Relaxed structures: NbWSe3Te

A uniaxial stress strained NbWSe3Te along [1-100]. Positive strain is tensile. The atoms and the rest of the lattice relaxed, so that the only stress is the imposed one.

NbWSe3Te (P3m1), -1% uniaxial strain along [1-100], relaxed in r2SCAN+D3(BJ) (VASP):
{"group": "Cm", "cell": {"a": 5.896, "b": 3.447, "c": 13.15, "beta": 90.01}, "sites": [["Nb", "2a", 0.3334, 0, 0.2542], ["Se", "2a", 0.1677, 0.5, 0.1271], ["Se", "2a", 0.1678, 0.5, 0.3812], ["Se", "2a", 0.3322, 0, 0.6177], ["Te", "2a", 0.3324, 0, 0.8807], ["W", "2a", 0.1665, 0.5, 0.7392]]}

NbWSe3Te (P3m1), -1% uniaxial strain along [1-100], relaxed in rev-vdW-DF2 (VASP):
{"group": "Cm", "cell": {"a": 5.892, "b": 3.445, "c": 13.133, "beta": 90.0}, "sites": [["Nb", "2a", 0.3333, 0, 0.7462], ["Se", "2a", 0.1676, 0.5, 0.875], ["Se", "2a", 0.1676, 0.5, 0.6175], ["Se", "2a", 0.3324, 0, 0.3839], ["Te", "2a", 0.3324, 0, 0.1169], ["W", "2a", 0.1667, 0.5, 0.2604]]}

NbWSe3Te (P3m1), +1% uniaxial strain along [1-100], relaxed in r2SCAN+D3(BJ) (VASP):
{"group": "Cm", "cell": {"a": 6.015, "b": 3.43, "c": 13.108, "beta": 90.0}, "sites": [["Nb", "2a", 0.1668, 0.5, 0.7458], ["Se", "2a", 0.1656, 0.5, 0.382], ["Se", "2a", 0.3344, 0, 0.8726], ["Se", "2a", 0.3344, 0, 0.619], ["Te", "2a", 0.1656, 0.5, 0.1197], ["W", "2a", 0.3331, 0, 0.2608]]}

NbWSe3Te (P3m1), +1% uniaxial strain along [1-100], relaxed in rev-vdW-DF2 (VASP):
{"group": "Cm", "cell": {"a": 6.011, "b": 3.428, "c": 13.083, "beta": 90.0}, "sites": [["Nb", "2a", 0.1667, 0.5, 0.7463], ["Se", "2a", 0.1656, 0.5, 0.3836], ["Se", "2a", 0.3344, 0, 0.8747], ["Se", "2a", 0.3344, 0, 0.6177], ["Te", "2a", 0.1656, 0.5, 0.1172], ["W", "2a", 0.3332, 0, 0.2605]]}

NbWSe3Te (P3m1), +2% uniaxial strain along [1-100], relaxed in r2SCAN+D3(BJ) (VASP):
{"group": "Cm", "cell": {"a": 6.075, "b": 3.422, "c": 13.087, "beta": 90.01}, "sites": [["Nb", "2a", 0.1672, 0.5, 0.2542], ["Se", "2a", 0.1643, 0.5, 0.6182], ["Se", "2a", 0.3356, 0, 0.1276], ["Se", "2a", 0.3357, 0, 0.3808], ["Te", "2a", 0.1644, 0.5, 0.8801], ["W", "2a", 0.3327, 0, 0.7391]]}

NbWSe3Te (P3m1), +2% uniaxial strain along [1-100], relaxed in rev-vdW-DF2 (VASP):
{"group": "Cm", "cell": {"a": 6.071, "b": 3.421, "c": 13.058, "beta": 90.01}, "sites": [["Nb", "2a", 0.1669, 0.5, 0.7463], ["Se", "2a", 0.1646, 0.5, 0.3834], ["Se", "2a", 0.3354, 0, 0.6178], ["Se", "2a", 0.3354, 0, 0.8746], ["Te", "2a", 0.1647, 0.5, 0.1174], ["W", "2a", 0.3331, 0, 0.2606]]}

NbWSe3Te (P3m1), +2% uniaxial strain along [1-100], other dimensions held, relaxed in r2SCAN+D3(BJ) (VASP):
{"group": "Cm", "cell": {"a": 6.075, "b": 3.438, "c": 13.132, "beta": 90.0}, "sites": [["Nb", "2a", 0.1671, 0.5, 0.2542], ["Se", "2a", 0.1648, 0.5, 0.6188], ["Se", "2a", 0.3351, 0, 0.1281], ["Se", "2a", 0.3352, 0, 0.3802], ["Te", "2a", 0.1649, 0.5, 0.8795], ["W", "2a", 0.3329, 0, 0.7392]]}

NbWSe3Te (P3m1), +2% uniaxial strain along [1-100], other dimensions held, relaxed in rev-vdW-DF2 (VASP):
{"group": "Cm", "cell": {"a": 6.071, "b": 3.436, "c": 13.099, "beta": 90.0}, "sites": [["Nb", "2a", 0.1667, 0.5, 0.2538], ["Se", "2a", 0.1651, 0.5, 0.6171], ["Se", "2a", 0.3349, 0, 0.126], ["Se", "2a", 0.3349, 0, 0.3817], ["Te", "2a", 0.1651, 0.5, 0.882], ["W", "2a", 0.3332, 0, 0.7394]]}
